Relaxed structures: Ba2HfO4

Hydrostatic pressure was applied to Ba2HfO4. The atoms and the lattice relaxed at each pressure.

Ba2HfO4 (I4/mmm), at 8 GPa, relaxed in PBE (VASP) (doubtful):
{"group": "I4/mmm", "cell": {"a": 4.112, "c": 13.314}, "sites": [["Ba", "4e", 0, 0, 0.3519], ["Hf", "2a", 0, 0, 0], ["O", "4c", 0, 0.5, 0], ["O", "4e", 0, 0, 0.1573]]}

Ba2HfO4 (I4/mmm), at 12 GPa, relaxed in PBE (VASP) (doubtful):
{"group": "I4/mmm", "cell": {"a": 4.078, "c": 13.194}, "sites": [["Ba", "4e", 0, 0, 0.3517], ["Hf", "2a", 0, 0, 0], ["O", "4c", 0, 0.5, 0], ["O", "4e", 0, 0, 0.1581]]}
